Relaxed structures: BiTe

The crystal structure of BiTe was changed from rocksalt to zinc blende, NiAs type or I4/mmm. The composition was held, and the atoms and the lattice relaxed within each structure's symmetry.

BiTe (Fm-3m), relaxed in MS1 (VASP):
{"group": "Fm-3m", "cell": {"a": 6.409}, "sites": [["Bi", "4a", 0, 0, 0], ["Te", "4b", 0, 0, 0.5]]}

BiTe (F-43m), unstable to distortion according to a learned potential, relaxed in r2SCAN (VASP):
{"group": "F-43m", "cell": {"a": 7.186}, "sites": [["Bi", "4a", 0, 0, 0], ["Te", "4d", 0.25, 0.25, 0.75]]}

BiTe (F-43m), unstable to distortion according to a learned potential, relaxed in PBEsol (GPAW):
{"group": "F-43m", "cell": {"a": 7.101}, "sites": [["Bi", "4a", 0, 0, 0], ["Te", "4d", 0.25, 0.25, 0.75]]}

BiTe (F-43m), unstable to distortion according to a learned potential, relaxed in MS1 (VASP):
{"group": "F-43m", "cell": {"a": 7.14}, "sites": [["Bi", "4a", 0, 0, 0], ["Te", "4d", 0.25, 0.25, 0.75]]}

BiTe (P63/mmc), unstable to distortion according to a learned potential, relaxed in r2SCAN (VASP):
{"group": "P6_3/mmc", "cell": {"a": 4.243, "c": 8.549}, "sites": [["Bi", "2a", 0, 0, 0], ["Te", "2c", "1/3", "2/3", 0.25]]}

BiTe (P63/mmc), unstable to distortion according to a learned potential, relaxed in PBEsol (GPAW):
{"group": "P6_3/mmc", "cell": {"a": 4.086, "c": 8.7}, "sites": [["Bi", "2a", 0, 0, 0], ["Te", "2c", "1/3", "2/3", 0.25]]}

BiTe (P63/mmc), unstable to distortion according to a learned potential, relaxed in MS1 (VASP):
{"group": "P6_3/mmc", "cell": {"a": 4.178, "c": 8.54}, "sites": [["Bi", "2a", 0, 0, 0], ["Te", "2c", "1/3", "2/3", 0.25]]}

BiTe (P4/mmm), unstable to distortion according to a learned potential, relaxed in r2SCAN (VASP):
{"group": "P4/mmm", "cell": {"a": 4.563, "c": 3.232}, "sites": [["Bi", "1b", 0, 0, 0.5], ["Te", "1d", 0.5, 0.5, 0.5]]}

BiTe (P4/mmm), unstable to distortion according to a learned potential, relaxed in PBEsol (GPAW):
{"group": "P4/mmm", "cell": {"a": 4.509, "c": 3.187}, "sites": [["Bi", "1b", 0, 0, 0.5], ["Te", "1d", 0.5, 0.5, 0.5]]}

BiTe (P4/mmm), unstable to distortion according to a learned potential, relaxed in MS1 (VASP):
{"group": "P4/mmm", "cell": {"a": 4.531, "c": 3.191}, "sites": [["Bi", "1b", 0, 0, 0.5], ["Te", "1d", 0.5, 0.5, 0.5]]}
